Crystal record: ZnTlGaO4 (R3m)

The starting structure is that of InGaZnO4 (R3m), with In replaced by Tl.

Quantum ESPRESSO relaxed the cell in PBEsol, with GBRV 1.5 ultrasoft PBEsol pseudopotentials, cutoffs of 50 Ry for the orbitals and 400 Ry for the density, and Gaussian smearing of 0.02 eV. A copy was also relaxed with the machine-learned potential SevenNet-0+D3(BJ).

Computing times, on virtual CPUs of a shared server
Method | k-points | One run
PBEsol (Quantum ESPRESSO) | 9×9×9 | 1.8 min on 8 CPUs
SevenNet-0+D3(BJ) | n/a | under 1 s on 1 CPU
One run is the wall time to compute the 7-atom cell from scratch, at fixed geometry with those k-points, plus any analysis of its bands, orbitals and charges, which differs between methods.

Spin-orbit coupling is left out of the properties listed below, though the crystal holds Tl.

data_ZnTlGaO4
_symmetry_space_group_name_H-M 'R3m'
_symmetry_Int_Tables_number 160
_cell_length_a 3.384
_cell_length_b 3.384
_cell_length_c 25.946
_cell_angle_alpha 90
_cell_angle_beta 90
_cell_angle_gamma 120
loop_
_atom_site_label
_atom_site_fract_x
_atom_site_fract_y
_atom_site_fract_z
O1 0 0 0.708
O2 0 0 0.2861
O3 0 0 0.8764
O4 0 0 0.136
Zn1 0 0 0.7841
Ga1 0 0 0.2116
Tl1 0 0 0.9977

Tl has 6 O at 2.26 to 2.28 Å; Zn has 5 O at 1.97 to 2.40 Å; Ga has 5 O at 1.93 to 1.96 Å.

Property | PBEsol | SevenNet-0+D3(BJ)
Band gap (eV) | 0.42 | n/a
Formation energy (eV/atom) | −1.366 | −1.392
Volume per atom (Å³) | 12.25 | 12.57
Bulk modulus (GPa) | n/a | 156
Highest TO phonon at Γ (cm⁻¹) | n/a | 597

In PBEsol the gap is direct; the valence edge is mainly O p.

At 0 K, PBEsol in the program VASP finds no imaginary vibration at the zone centre.